Computed properties of Sb2Te2SeS (P-1)

This crystal was derived from SbTeSe (C2/m) by replacing 50% of the Se by S in an ordered pattern.

PBEsol: plane-wave DFT (our DFT code), gave the structure
PET-OMAD-S+D3(BJ): machine-learned potential, relaxed for itself
r2SCAN: meta-GGA DFT (our DFT code), relaxed for itself

Computing times, on virtual CPUs of a shared AMD EPYC server
Method | k-points | One run
PBEsol (our DFT code) | 4×4×4 | 95 s on 1 CPU
r2SCAN (our DFT code) | 4×4×4 | 38 s on 2 CPUs
HSE06 (VASP) | 2×2×2 | not given
HSE06 (our DFT code) | 2×2×2 | 73 s on 1 CPU
PET-OMAD-S+D3(BJ) | n/a | under 1 s on 1 CPU
One run is the wall time to compute the 12-atom cell from scratch, at fixed geometry with those k-points, plus any analysis of its bands, orbitals and charges, which differs between methods. Semilocal runs correct the energies, forces and stresses of HSE06 (VASP) and HSE06 (our DFT code) for a coarse k-mesh, and a single run's time leaves them out.

Spin-orbit coupling is left out of the properties listed below, though the crystal holds Sb and Te. The formation energy's elemental references include the S8 molecule. A review of the runs doubts the volume per atom, band gap, formation energy, harmonic-mean electron mass, bulk modulus and shear modulus from HSE06 (VASP), HSE06 (our DFT code) and r2SCAN (our DFT code), as this method may have relaxed the cell to another structure than the given one.

The crystal is triclinic, P-1 (No. 2), with a = 7.315 Å, b = 7.549 Å, c = 7.769 Å, α = 104.8°, β = 101.7°, γ = 116.9°. Its sites are Se 2i (0.049, 0.306, 0.824); S 2i (0.471, 0.187, 0.673); Sb 2i (0.230, 0.768, 0.006), 2i (0.725, 0.258, 0.502); Te 2i (0.408, 0.250, 0.174), 2i (0.094, 0.258, 0.329).

Property | PBEsol | PET-OMAD-S+D3(BJ) | r2SCAN
Band gap (eV) | 0.00 | n/a | 0.76
Formation energy (eV/atom) | −0.123 | −0.166 | −0.160
Volume per atom (Å³) | 28.63 | 25.90 | 32.18
Bulk modulus (GPa) | 22 | 40 | 11
Harmonic-mean electron mass (m_e) | n/a | n/a | 0.311
Shear modulus (GPa) | 12 | 14 | 5

It has no band gap in PBEsol. The hybrid HSEsol in the program VASP has no result, as its relaxation didn't settle in 14 steps. The hybrid HSEsol in our DFT code has no result, as its relaxation didn't settle in 14 steps.

At 0 K, PBEsol finds no imaginary vibration at the zone centre.